Computed properties of MnCoPt4Al2 (R-3m)

MnCoPt4Al2 was modelled from MnRuPt4Al2 (R-3m; itself made from MnAu2Al by substitution) by replacing Ru by Co.

Method
VASP relaxed the cell in PBEsol, with PBE PAW potentials (Al, Mn_pv, Co, Pt), a 500 eV cutoff, Gaussian smearing of 0.1 eV. That geometry also served for all-electron PBE (FLEUR). A copy was also relaxed with the machine-learned potential PET-OMat-S.

Computing times, on virtual CPUs of a shared server
Method | k-points | One run
PBEsol (VASP) | 9×9×9 | not given
PBE (FLEUR) | 9×9×9 | 18 min on 6 CPUs
PET-OMat-S | n/a | under 1 s on 1 CPU
One run is the wall time to compute the 8-atom cell from scratch, at fixed geometry with those k-points, plus any analysis of its bands, orbitals and charges, which differs between methods.

A machine-learned potential finds that this structure, once disturbed, distorts and gains at least 78 meV per atom. The density of states is a broadened average over interpolated bands, and can be 20% or more from the value at the Fermi level itself. The formation energy's elemental references include antiferromagnetic fcc Mn. The spins were started parallel, and another order may lie lower.

Structure
data_MnCoPt4Al2
_symmetry_space_group_name_H-M 'R-3m'
_symmetry_Int_Tables_number 166
_cell_length_a 4.288
_cell_length_b 4.288
_cell_length_c 21.033
_cell_angle_alpha 90
_cell_angle_beta 90
_cell_angle_gamma 120
loop_
_atom_site_label
_atom_site_fract_x
_atom_site_fract_y
_atom_site_fract_z
Al1 0 0 0.2519
Mn1 0 0 0.5
Co1 0 0 0
Pt1 0 0 0.3748
Pt2 0 0 0.1243

Properties
Method | Formation energy (eV/atom) | Spin moment per atom (μB) | Volume per atom (Å³) | Density of states at E_F (states/eV per atom)
PBEsol | −0.554 | 0.73 | 13.95 | 0.89
PET-OMat-S | −0.584 | n/a | 14.45 | n/a
PBE | n/a | 0.73 | n/a | 0.79

It has no band gap in PBEsol, and the states at the Fermi level are mainly Co d and Pt d.

Stability
At 0 K, PET-OMat-S finds it unstable against strain.